Relaxed structures: Zn2OCl2

A uniaxial stress strained Zn2OCl2 along [001]. Positive strain is tensile. The atoms and the rest of the lattice relaxed, so that the only stress is the imposed one.

Zn2OCl2 (Fddd), unstable to distortion according to a learned potential, relaxed in HSE06 (VASP):
{"group": "Fddd", "origin": 2, "cell": {"a": 6.645, "b": 9.987, "c": 10.525}, "sites": [["Cl", "16f", 0.125, 0.3121, 0.625], ["O", "8a", 0.125, 0.125, 0.125], ["Zn", "16c", 0, 0, 0]]}

Zn2OCl2 (Fddd), +0.5% uniaxial strain along [001], relaxed in HSE06 (VASP):
{"group": "Fddd", "origin": 2, "cell": {"a": 6.611, "b": 9.977, "c": 10.579}, "sites": [["Cl", "16f", 0.125, 0.3118, 0.625], ["O", "8a", 0.125, 0.125, 0.125], ["Zn", "16c", 0, 0, 0]]}

Zn2OCl2 (Fddd), +0.5% uniaxial strain along [001], relaxed in PBEsol (VASP):
{"group": "Fddd", "origin": 2, "cell": {"a": 6.355, "b": 9.876, "c": 10.605}, "sites": [["Cl", "16f", 0.125, 0.3081, 0.625], ["O", "8a", 0.125, 0.125, 0.125], ["Zn", "16c", 0, 0, 0]]}

Zn2OCl2 (Fddd), +0.5% uniaxial strain along [001], relaxed in r2SCAN (VASP):
{"group": "Fddd", "origin": 2, "cell": {"a": 6.436, "b": 9.896, "c": 10.614}, "sites": [["Cl", "16f", 0.125, 0.3083, 0.625], ["O", "8a", 0.125, 0.125, 0.125], ["Zn", "16c", 0, 0, 0]]}

Zn2OCl2 (Fddd), +1% uniaxial strain along [001], relaxed in HSE06 (VASP):
{"group": "Fddd", "origin": 2, "cell": {"a": 6.581, "b": 9.966, "c": 10.631}, "sites": [["Cl", "16f", 0.125, 0.3115, 0.625], ["O", "8a", 0.125, 0.125, 0.125], ["Zn", "16c", 0, 0, 0]]}

Zn2OCl2 (Fddd), +1% uniaxial strain along [001], relaxed in PBEsol (VASP):
{"group": "Fddd", "origin": 2, "cell": {"a": 6.331, "b": 9.861, "c": 10.658}, "sites": [["Cl", "16f", 0.125, 0.3078, 0.625], ["O", "8a", 0.125, 0.125, 0.125], ["Zn", "16c", 0, 0, 0]]}

Zn2OCl2 (Fddd), +1% uniaxial strain along [001], relaxed in r2SCAN (VASP):
{"group": "Fddd", "origin": 2, "cell": {"a": 6.409, "b": 9.884, "c": 10.667}, "sites": [["Cl", "16f", 0.125, 0.308, 0.625], ["O", "8a", 0.125, 0.125, 0.125], ["Zn", "16c", 0, 0, 0]]}

Zn2OCl2 (Fddd), +1.5% uniaxial strain along [001], relaxed in HSE06 (VASP):
{"group": "Fddd", "origin": 2, "cell": {"a": 6.551, "b": 9.954, "c": 10.684}, "sites": [["Cl", "16f", 0.125, 0.3112, 0.625], ["O", "8a", 0.125, 0.125, 0.125], ["Zn", "16c", 0, 0, 0]]}

Zn2OCl2 (Fddd), +1.5% uniaxial strain along [001], relaxed in PBEsol (VASP):
{"group": "Fddd", "origin": 2, "cell": {"a": 6.309, "b": 9.847, "c": 10.711}, "sites": [["Cl", "16f", 0.125, 0.3076, 0.625], ["O", "8a", 0.125, 0.125, 0.125], ["Zn", "16c", 0, 0, 0]]}

Zn2OCl2 (Fddd), +1.5% uniaxial strain along [001], relaxed in r2SCAN (VASP):
{"group": "Fddd", "origin": 2, "cell": {"a": 6.387, "b": 9.872, "c": 10.719}, "sites": [["Cl", "16f", 0.125, 0.3078, 0.625], ["O", "8a", 0.125, 0.125, 0.125], ["Zn", "16c", 0, 0, 0]]}

Zn2OCl2 (Fddd), +1.5% uniaxial strain along [001], other dimensions held, relaxed in HSE06 (VASP):
{"group": "Fddd", "origin": 2, "cell": {"a": 6.644, "b": 9.988, "c": 10.684}, "sites": [["Cl", "16f", 0.125, 0.313, 0.625], ["O", "8a", 0.125, 0.125, 0.125], ["Zn", "16c", 0, 0, 0]]}

Zn2OCl2 (Fddd), +1.5% uniaxial strain along [001], other dimensions held, relaxed in PBEsol (VASP):
{"group": "Fddd", "origin": 2, "cell": {"a": 6.379, "b": 9.89, "c": 10.711}, "sites": [["Cl", "16f", 0.125, 0.3093, 0.625], ["O", "8a", 0.125, 0.125, 0.125], ["Zn", "16c", 0, 0, 0]]}

Zn2OCl2 (Fddd), +1.5% uniaxial strain along [001], other dimensions held, relaxed in r2SCAN (VASP):
{"group": "Fddd", "origin": 2, "cell": {"a": 6.464, "b": 9.908, "c": 10.719}, "sites": [["Cl", "16f", 0.125, 0.3094, 0.625], ["O", "8a", 0.125, 0.125, 0.125], ["Zn", "16c", 0, 0, 0]]}
